Relaxed structures: V5Sb4

In V5Sb4, one V atom in 15 (12-fold site) was replaced by Nb, Mo or W. All runs used one cell of 27 atoms, in which the atoms and the lattice relaxed.

V5Sb4 (I4/m), relaxed in r2SCAN+SOC:
{"group": "I4/m", "cell": {"a": 9.824, "c": 3.468}, "sites": [["Sb", "8h", 0.0645, 0.7123, 0], ["V", "2a", 0, 0, 0], ["V", "8h", 0.1119, 0.1814, 0.5]]}

Nb substituting for V (12-fold site) in V5Sb4 (I4/m), 1 in 15, relaxed in r2SCAN:
{"group": "I4/m", "cell": {"a": 9.898, "c": 10.324}, "sites": [["Nb", "2a", 0, 0, 0], ["Sb", "8h", 0.0641, 0.7085, 0], ["Sb", "16i", 0.0631, 0.7131, 0.333], ["V", "4e", 0, 0, 0.3331], ["V", "8h", 0.1131, 0.1814, 0.5], ["V", "16i", 0.1157, 0.1855, 0.1673]]}

Nb substituting for V (12-fold site) in V5Sb4 (I4/m), 1 in 15, relaxed in PBEsol:
{"group": "I4/m", "cell": {"a": 9.805, "c": 10.141}, "sites": [["Nb", "2a", 0, 0, 0], ["Sb", "8h", 0.061, 0.7054, 0], ["Sb", "16i", 0.0603, 0.7099, 0.3331], ["V", "4e", 0, 0, 0.3341], ["V", "8h", 0.1169, 0.1822, 0.5], ["V", "16i", 0.119, 0.1854, 0.1672]]}

Nb substituting for V (12-fold site) in V5Sb4 (I4/m), 1 in 15, relaxed in r2SCAN+SOC:
{"group": "I4/m", "cell": {"a": 9.895, "c": 10.331}, "sites": [["Nb", "2a", 0, 0, 0], ["Sb", "8h", 0.0641, 0.7086, 0], ["Sb", "16i", 0.0631, 0.7132, 0.333], ["V", "4e", 0, 0, 0.333], ["V", "8h", 0.1131, 0.1813, 0.5], ["V", "16i", 0.1156, 0.1854, 0.1673]]}

Mo substituting for V (12-fold site) in V5Sb4 (I4/m), 1 in 15, relaxed in r2SCAN:
{"group": "I4/m", "cell": {"a": 9.848, "c": 10.397}, "sites": [["Mo", "2a", 0, 0, 0], ["Sb", "8h", 0.0647, 0.7087, 0], ["Sb", "16i", 0.0643, 0.7135, 0.3328], ["V", "4e", 0, 0, 0.3311], ["V", "8h", 0.1115, 0.1805, 0.5], ["V", "16i", 0.1127, 0.1827, 0.1658]]}

Mo substituting for V (12-fold site) in V5Sb4 (I4/m), 1 in 15, relaxed in PBEsol:
{"group": "I4/m", "cell": {"a": 9.769, "c": 10.159}, "sites": [["Mo", "2a", 0, 0, 0], ["Sb", "8h", 0.0613, 0.7055, 0], ["Sb", "16i", 0.0613, 0.7098, 0.333], ["V", "4e", 0, 0, 0.3328], ["V", "8h", 0.1161, 0.182, 0.5], ["V", "16i", 0.1168, 0.1833, 0.166]]}

Mo substituting for V (12-fold site) in V5Sb4 (I4/m), 1 in 15, relaxed in r2SCAN+SOC:
{"group": "I4/m", "cell": {"a": 9.846, "c": 10.403}, "sites": [["Mo", "2a", 0, 0, 0], ["Sb", "8h", 0.0647, 0.7089, 0], ["Sb", "16i", 0.0643, 0.7136, 0.3328], ["V", "4e", 0, 0, 0.3309], ["V", "8h", 0.1114, 0.1804, 0.5], ["V", "16i", 0.1127, 0.1827, 0.1659]]}

W substituting for V (12-fold site) in V5Sb4 (I4/m), 1 in 15, relaxed in r2SCAN:
{"group": "I4/m", "cell": {"a": 9.851, "c": 10.383}, "sites": [["Sb", "8h", 0.065, 0.7077, 0], ["Sb", "16i", 0.064, 0.7138, 0.3324], ["V", "4e", 0, 0, 0.3299], ["V", "8h", 0.1115, 0.1799, 0.5], ["V", "16i", 0.1129, 0.1832, 0.1648], ["W", "2a", 0, 0, 0]]}

W substituting for V (12-fold site) in V5Sb4 (I4/m), 1 in 15, relaxed in PBEsol:
{"group": "I4/m", "cell": {"a": 9.775, "c": 10.145}, "sites": [["Sb", "8h", 0.0615, 0.7042, 0], ["Sb", "16i", 0.0611, 0.7102, 0.3326], ["V", "4e", 0, 0, 0.332], ["V", "8h", 0.1161, 0.1817, 0.5], ["V", "16i", 0.117, 0.1837, 0.1651], ["W", "2a", 0, 0, 0]]}

W substituting for V (12-fold site) in V5Sb4 (I4/m), 1 in 15, relaxed in r2SCAN+SOC:
{"group": "I4/m", "cell": {"a": 9.849, "c": 10.391}, "sites": [["Sb", "8h", 0.065, 0.7078, 0], ["Sb", "16i", 0.0641, 0.7139, 0.3324], ["V", "4e", 0, 0, 0.3298], ["V", "8h", 0.1114, 0.1799, 0.5], ["V", "16i", 0.1128, 0.1831, 0.1649], ["W", "2a", 0, 0, 0]]}
